Relaxed structures: Al2NP

One point defect at a time was put into Al2NP: N vacancy; P-on-Al antisite (4-fold site); Al-on-P antisite. The perfect cell has 36 atoms. Its lattice was held, and the atoms relaxed.

A neutral N vacancy in Al2NP (P3m1), 36-atom cell, relaxed in PBE:
{"group": "R3m", "cell": {"a": 10.467, "c": 17.379}, "sites": [["Al", "3a", 0, 0, 0.2083], ["Al", "3a", 0, 0, 0.5115], ["Al", "3a", 0, 0, 0.85], ["Al", "9b", 0.0818, 0.5409, 0.9819], ["Al", "9b", 0.1093, 0.2186, 0.9893], ["Al", "9b", 0.1107, 0.2214, 0.6527], ["Al", "18c", 0.0006, 0.3364, 0.1805], ["N", "3a", 0, 0, 0.6219], ["N", "3a", 0, 0, 0.9599], ["N", "18c", 0.0016, 0.3427, 0.2907], ["P", "9b", 0.1062, 0.2125, 0.1294], ["P", "9b", 0.1104, 0.2207, 0.7897], ["P", "9b", 0.1104, 0.2209, 0.4502]]}

A neutral P-on-Al antisite (4-fold site) in Al2NP (P3m1), 36-atom cell, relaxed in PBE:
{"group": "R3m", "cell": {"a": 10.467, "c": 17.379}, "sites": [["Al", "3a", 0, 0, 0.5163], ["Al", "3a", 0, 0, 0.8512], ["Al", "9b", 0.1032, 0.5516, 0.9813], ["Al", "9b", 0.1101, 0.2202, 0.9867], ["Al", "9b", 0.1111, 0.2222, 0.6531], ["Al", "18c", 0.0071, 0.3361, 0.5173], ["N", "3a", 0, 0, 0.2778], ["N", "3a", 0, 0, 0.6255], ["N", "3a", 0, 0, 0.9614], ["N", "18c", 0.0038, 0.334, 0.6264], ["P", "3a", 0, 0, 0.1779], ["P", "9b", 0.109, 0.2181, 0.1288], ["P", "9b", 0.1094, 0.2189, 0.4526], ["P", "9b", 0.1107, 0.2214, 0.7901]]}

A neutral Al-on-P antisite in Al2NP (P3m1), 36-atom cell, relaxed in PBE:
36
Lattice="0 6.0429 5.793 -5.2333 3.0215 -5.793 -5.2333 -3.0215 5.793" pbc="T T T"
Al -5.345 3.225 -2.41
N -5.295 3.016 -0.566
Al -8.727 1.033 -0.536
Al -5.257 0.999 -0.26
Al -1.731 0.999 -0.26
Al -5.234 7.067 -0.317
Al -3.494 4.022 -0.165
Al -7.026 4.033 -0.148
Al -8.727 0.326 1.797
P -5.216 1.058 2.113
P -1.772 1.058 2.113
P -5.185 7.286 2.104
P -7.085 3.909 2.205
P -3.494 4.129 2.201
Al -6.913 6.026 3.06
Al -3.494 0.039 3.152
Al -8.727 2.588 3.219
Al -5.223 3.051 3.195
Al -1.766 3.051 3.195
Al -3.494 6.157 3.171
Al -6.876 0.203 3.383
N -6.881 6.028 4.943
N -3.494 0.052 5.044
N -8.727 2.978 5.105
N -5.236 3.019 5.107
N -1.752 3.019 5.107
N -3.494 6.089 5.073
N -6.926 -0.005 5.227
Al -6.988 4.045 5.476
Al -3.494 4.061 5.55
Al -5.196 1.011 5.645
P -3.494 4.037 7.95
P -7.036 4.265 7.897
P -5.137 0.888 7.998
Al -5.309 3.004 8.853
N -5.341 3.007 10.736
